Relaxed structures: MgLaAgSi2

In MgLaAgSi2, every Si atom was replaced by Ga, Sn or Pb. Each began in the structure of MgLaAgSi2, and the atoms and the lattice relaxed within its symmetry.

MgLaAgSi2 (I-4m2), relaxed in PBEsol (VASP):
{"group": "I-4m2", "cell": {"a": 4.245, "c": 10.975}, "sites": [["Ag", "2c", 0, 0.5, 0.25], ["La", "2a", 0, 0, 0], ["Mg", "2d", 0, 0.5, 0.75], ["Si", "4e", 0, 0, 0.3931]]}

MgLaAgSi2 (I-4m2), relaxed in LDA (Quantum ESPRESSO):
{"group": "I-4m2", "cell": {"a": 4.215, "c": 10.833}, "sites": [["Ag", "2c", 0, 0.5, 0.25], ["La", "2a", 0, 0, 0], ["Mg", "2d", 0, 0.5, 0.75], ["Si", "4e", 0, 0, 0.3924]]}

MgLaAgSi2 (I-4m2), relaxed in r2SCAN-L (VASP):
{"group": "I-4m2", "cell": {"a": 4.299, "c": 11.018}, "sites": [["Ag", "2c", 0, 0.5, 0.25], ["La", "2a", 0, 0, 0], ["Mg", "2d", 0, 0.5, 0.75], ["Si", "4e", 0, 0, 0.3932]]}

MgLaAgSi2 (I-4m2), relaxed in TPSS (VASP):
{"group": "I-4m2", "cell": {"a": 4.278, "c": 11.07}, "sites": [["Ag", "2c", 0, 0.5, 0.25], ["La", "2a", 0, 0, 0], ["Mg", "2d", 0, 0.5, 0.75], ["Si", "4e", 0, 0, 0.3937]]}

MgLaAgSi2 (I-4m2), relaxed in HSE06 (VASP):
{"group": "I-4m2", "cell": {"a": 4.299, "c": 11.003}, "sites": [["Ag", "2c", 0, 0.5, 0.25], ["La", "2a", 0, 0, 0], ["Mg", "2d", 0, 0.5, 0.75], ["Si", "4e", 0, 0, 0.3933]]}

MgLaAgSi2 (I-4m2), relaxed in optB88-vdW (SIESTA):
{"group": "I-4m2", "cell": {"a": 4.322, "c": 11.162}, "sites": [["Ag", "2c", 0, 0.5, 0.25], ["La", "2a", 0, 0, 0], ["Mg", "2d", 0, 0.5, 0.75], ["Si", "4e", 0, 0, 0.393]]}

MgLaAgGa2 (I-4m2), relaxed in PBEsol (VASP):
{"group": "I-4m2", "cell": {"a": 4.319, "c": 11.278}, "sites": [["Ag", "2c", 0, 0.5, 0.25], ["Ga", "4e", 0, 0, 0.3919], ["La", "2a", 0, 0, 0], ["Mg", "2d", 0, 0.5, 0.75]]}

MgLaAgGa2 (I-4m2), relaxed in r2SCAN-L (VASP):
{"group": "I-4m2", "cell": {"a": 4.359, "c": 11.376}, "sites": [["Ag", "2c", 0, 0.5, 0.25], ["Ga", "4e", 0, 0, 0.3921], ["La", "2a", 0, 0, 0], ["Mg", "2d", 0, 0.5, 0.75]]}

MgLaAgGa2 (I-4m2), relaxed in TPSS (VASP):
{"group": "I-4m2", "cell": {"a": 4.356, "c": 11.358}, "sites": [["Ag", "2c", 0, 0.5, 0.25], ["Ga", "4e", 0, 0, 0.392], ["La", "2a", 0, 0, 0], ["Mg", "2d", 0, 0.5, 0.75]]}

MgLaAgGa2 (I-4m2), relaxed in optB88-vdW (SIESTA):
{"group": "I-4m2", "cell": {"a": 4.388, "c": 11.461}, "sites": [["Ag", "2c", 0, 0.5, 0.25], ["Ga", "4e", 0, 0, 0.3916], ["La", "2a", 0, 0, 0], ["Mg", "2d", 0, 0.5, 0.75]]}

MgLaAgSn2 (I-4m2), relaxed in PBEsol (VASP):
{"group": "I-4m2", "cell": {"a": 4.462, "c": 12.391}, "sites": [["Ag", "2c", 0, 0.5, 0.25], ["La", "2a", 0, 0, 0], ["Mg", "2d", 0, 0.5, 0.75], ["Sn", "4e", 0, 0, 0.3872]]}

MgLaAgSn2 (I-4m2), relaxed in r2SCAN-L (VASP):
{"group": "I-4m2", "cell": {"a": 4.53, "c": 12.454}, "sites": [["Ag", "2c", 0, 0.5, 0.25], ["La", "2a", 0, 0, 0], ["Mg", "2d", 0, 0.5, 0.75], ["Sn", "4e", 0, 0, 0.3869]]}

MgLaAgSn2 (I-4m2), relaxed in TPSS (VASP):
{"group": "I-4m2", "cell": {"a": 4.493, "c": 12.551}, "sites": [["Ag", "2c", 0, 0.5, 0.25], ["La", "2a", 0, 0, 0], ["Mg", "2d", 0, 0.5, 0.75], ["Sn", "4e", 0, 0, 0.3875]]}

MgLaAgSn2 (I-4m2), relaxed in optB88-vdW (SIESTA):
{"group": "I-4m2", "cell": {"a": 4.527, "c": 12.736}, "sites": [["Ag", "2c", 0, 0.5, 0.25], ["La", "2a", 0, 0, 0], ["Mg", "2d", 0, 0.5, 0.75], ["Sn", "4e", 0, 0, 0.3874]]}

MgLaAgPb2 (I-4m2), unstable to distortion according to a learned potential, relaxed in PBEsol (VASP):
{"group": "I-4m2", "cell": {"a": 4.45, "c": 13.267}, "sites": [["Ag", "2c", 0, 0.5, 0.25], ["La", "2a", 0, 0, 0], ["Mg", "2d", 0, 0.5, 0.75], ["Pb", "4e", 0, 0, 0.388]]}

MgLaAgPb2 (I-4m2), unstable to distortion according to a learned potential, relaxed in LDA (Quantum ESPRESSO):
{"group": "I-4m2", "cell": {"a": 4.409, "c": 13.044}, "sites": [["Ag", "2c", 0, 0.5, 0.25], ["La", "2a", 0, 0, 0], ["Mg", "2d", 0, 0.5, 0.75], ["Pb", "4e", 0, 0, 0.3872]]}

MgLaAgPb2 (I-4m2), unstable to distortion according to a learned potential, relaxed in r2SCAN-L (VASP):
{"group": "I-4m2", "cell": {"a": 4.528, "c": 13.349}, "sites": [["Ag", "2c", 0, 0.5, 0.25], ["La", "2a", 0, 0, 0], ["Mg", "2d", 0, 0.5, 0.75], ["Pb", "4e", 0, 0, 0.3871]]}

MgLaAgPb2 (I-4m2), unstable to distortion according to a learned potential, relaxed in TPSS (VASP):
{"group": "I-4m2", "cell": {"a": 4.489, "c": 13.464}, "sites": [["Ag", "2c", 0, 0.5, 0.25], ["La", "2a", 0, 0, 0], ["Mg", "2d", 0, 0.5, 0.75], ["Pb", "4e", 0, 0, 0.3883]]}

MgLaAgPb2 (I-4m2), unstable to distortion according to a learned potential, relaxed in HSE06 (VASP):
{"group": "I-4m2", "cell": {"a": 4.551, "c": 13.138}, "sites": [["Ag", "2c", 0, 0.5, 0.25], ["La", "2a", 0, 0, 0], ["Mg", "2d", 0, 0.5, 0.75], ["Pb", "4e", 0, 0, 0.3869]]}

MgLaAgPb2 (I-4m2), unstable to distortion according to a learned potential, relaxed in optB88-vdW (SIESTA):
{"group": "I-4m2", "cell": {"a": 4.503, "c": 13.707}, "sites": [["Ag", "2c", 0, 0.5, 0.25], ["La", "2a", 0, 0, 0], ["Mg", "2d", 0, 0.5, 0.75], ["Pb", "4e", 0, 0, 0.3888]]}

MgLaAgGa2 (I-4m2), held on the lattice of MgLaAgSi2, relaxed in r2SCAN (VASP):
{"group": "I-4m2", "cell": {"a": 4.309, "c": 10.971}, "sites": [["Ag", "2c", 0, 0.5, 0.25], ["Ga", "4e", 0, 0, 0.3903], ["La", "2a", 0, 0, 0], ["Mg", "2d", 0, 0.5, 0.75]]}

MgLaAgGa2 (I-4m2), held on the lattice of MgLaAgSi2, relaxed in PBEsol (VASP):
{"group": "I-4m2", "cell": {"a": 4.245, "c": 10.975}, "sites": [["Ag", "2c", 0, 0.5, 0.25], ["Ga", "4e", 0, 0, 0.3912], ["La", "2a", 0, 0, 0], ["Mg", "2d", 0, 0.5, 0.75]]}

MgLaAgGa2 (I-4m2), held on the lattice of MgLaAgSi2, relaxed in r2SCAN-L (VASP):
{"group": "I-4m2", "cell": {"a": 4.3, "c": 11.018}, "sites": [["Ag", "2c", 0, 0.5, 0.25], ["Ga", "4e", 0, 0, 0.3908], ["La", "2a", 0, 0, 0], ["Mg", "2d", 0, 0.5, 0.75]]}

MgLaAgGa2 (I-4m2), held on the lattice of MgLaAgSi2, relaxed in TPSS (VASP):
{"group": "I-4m2", "cell": {"a": 4.278, "c": 11.069}, "sites": [["Ag", "2c", 0, 0.5, 0.25], ["Ga", "4e", 0, 0, 0.3914], ["La", "2a", 0, 0, 0], ["Mg", "2d", 0, 0.5, 0.75]]}

MgLaAgGa2 (I-4m2), held on the lattice of MgLaAgSi2, relaxed in optB88-vdW (SIESTA):
{"group": "I-4m2", "cell": {"a": 4.323, "c": 11.162}, "sites": [["Ag", "2c", 0, 0.5, 0.25], ["Ga", "4e", 0, 0, 0.391], ["La", "2a", 0, 0, 0], ["Mg", "2d", 0, 0.5, 0.75]]}
